Relaxed structures: SrFe2As2

In SrFe2As2, a fraction x of the Sr atoms was replaced by Ca. Every composition used one cell of 10 atoms with 2 of these sites, and the atoms and the lattice relaxed.

SrFe2As2 (Fmmm), relaxed in PBEsol (VASP):
{"group": "Fmmm", "cell": {"a": 5.562, "b": 5.563, "c": 11.219}, "sites": [["As", "8i", 0, 0, 0.3541], ["Fe", "8f", 0.25, 0.25, 0.25], ["Sr", "4a", 0, 0, 0]]}

SrFe2As2 (started in Fmmm), relaxed in LDA (GPAW):
{"group": "I4/mmm", "cell": {"a": 3.891, "c": 11.167}, "sites": [["As", "4e", 0, 0, 0.355], ["Fe", "4d", 0, 0.5, 0.25], ["Sr", "2a", 0, 0, 0]]}

SrCaFe4As4 (Cmmm), relaxed in PBEsol (VASP):
{"group": "Cmmm", "cell": {"a": 5.591, "b": 10.531, "c": 5.593}, "sites": [["As", "4i", 0, 0.3602, 0], ["As", "4j", 0, 0.1418, 0.5], ["Ca", "2a", 0, 0, 0], ["Fe", "8m", 0.25, 0.25, 0.2478], ["Sr", "2c", 0, 0.5, 0.5]]}

SrCaFe4As4 (Cmmm), relaxed in LDA (GPAW):
{"group": "Cmmm", "cell": {"a": 5.534, "b": 10.462, "c": 5.537}, "sites": [["As", "4i", 0, 0.361, 0], ["As", "4j", 0, 0.1412, 0.5], ["Ca", "2a", 0, 0, 0], ["Fe", "8m", 0.25, 0.25, 0.2477], ["Sr", "2c", 0, 0.5, 0.5]]}

CaFe2As2 (I4/mmm), relaxed in LDA (GPAW):
{"group": "I4/mmm", "cell": {"a": 3.899, "c": 10.097}, "sites": [["As", "4e", 0, 0, 0.3642], ["Ca", "2a", 0, 0, 0], ["Fe", "4d", 0, 0.5, 0.25]]}
